Crystal record: MgV2F8 (I4/mmm)

The starting structure is that of CaCu2F8 (I422), with Cu replaced by V, and Ca replaced by Mg.

VASP relaxed the atoms and the lattice in PBE+U, with PBE PAW potentials (F, Mg, V_pv), a 520 eV cutoff, Gaussian smearing of 0.05 eV, U = 3.25 eV on V d and 6×6×6 k-points along the computed cell's own vectors. r2SCAN was run once at that geometry, with no U, from the same starting spins. The spins are collinear and spin–orbit coupling is left out, so no moment has an orbital part. An atom's moment is the part within a sphere round it, so the atoms' moments needn't add up to the cell's. In a test, such moments on V to Ni lay typically 0.2 to 0.4 μB from measured ordered moments. In a test, a search of spin orders like the one below ended with antiparallel spins for three in four known antiferromagnets, and with parallel ones for seven in eight ferromagnets.

Computing times, on virtual CPUs of a shared server
Method | k-points | Work | Runs | Total CPU time
PBE+U (VASP) | 6×6×6 | 1 cell of 11 atoms, relaxed | 5 | 46 min
r2SCAN (VASP) | 6×6×6 | 1 cell of 11 atoms, fixed geometry | 1 | 33 min
A total includes any relaxation, mostly from another method's geometry, and further runs for band edges, spin states, other properties or references, whose cells and meshes can differ.

The PBE+U formation energy is against the pure elements, each relaxed by the same method but with no U on V. It includes the fitted corrections of Wang et al. (2021) that the Materials Project uses: −0.462 eV for each F and −1.700 eV for each V. In a test on known compounds, such values lay typically 0.05 eV per atom from measured enthalpies, and over 0.18 in one case of ten. It doesn't show whether the crystal is stable against other compounds.

The crystal is tetragonal (I4/mmm). Its 11-atom cell in fractional coordinates:
a, b, c = 6.112, 6.112, 6.112 Å; α, β, γ = 132.42°, 132.42°, 69.56°
F 0.6246 0.1105 0
F 0.3754 0.8895 0
F 0.8895 0.3754 0
F 0.3754 0.3754 0.4859
F 0.1105 0.6246 0
F 0.6246 0.6246 0.5141
F 0.1105 0.1105 0.4859
F 0.8895 0.8895 0.5141
Mg 0 0 0
V 0.75 0.25 0.5
V 0.25 0.75 0.5

Spin moments in μB, in the same order of atoms:
PBE+U: −0.01 −0.01 −0.01 −0.01 −0.01 −0.01 −0.01 −0.01 0.00 1.93 1.93
r2SCAN: −0.01 −0.01 −0.01 −0.01 −0.01 −0.01 −0.01 −0.01 0.00 1.90 1.90

Property | Method and value
Net spin moment of the 11-atom cell | PBE+U gives 4.00 μB, r2SCAN gives 3.99 μB
Formation energy | PBE+U gives −3.251 eV/atom
Volume | PBE+U gives 11.09 Å³ per atom

In PBE+U the state given has parallel spins, and a gap at the computed k-points. Its spins started with sizes of 3 μB on V. The crystal was first relaxed from a start with parallel spins, and two other patterns of signs were then tried at that geometry. The first state is the one given. The nearest other had antiparallel spins that cancel, and lay within 1 meV per atom of V of it, above or below. So small a difference leaves the true order open. The relaxation kept the symmetry of the atoms and their starting spins. Any distortions of under 0.02 Å were then averaged out. The crystal started in the space group I422 and ended in I4/mmm.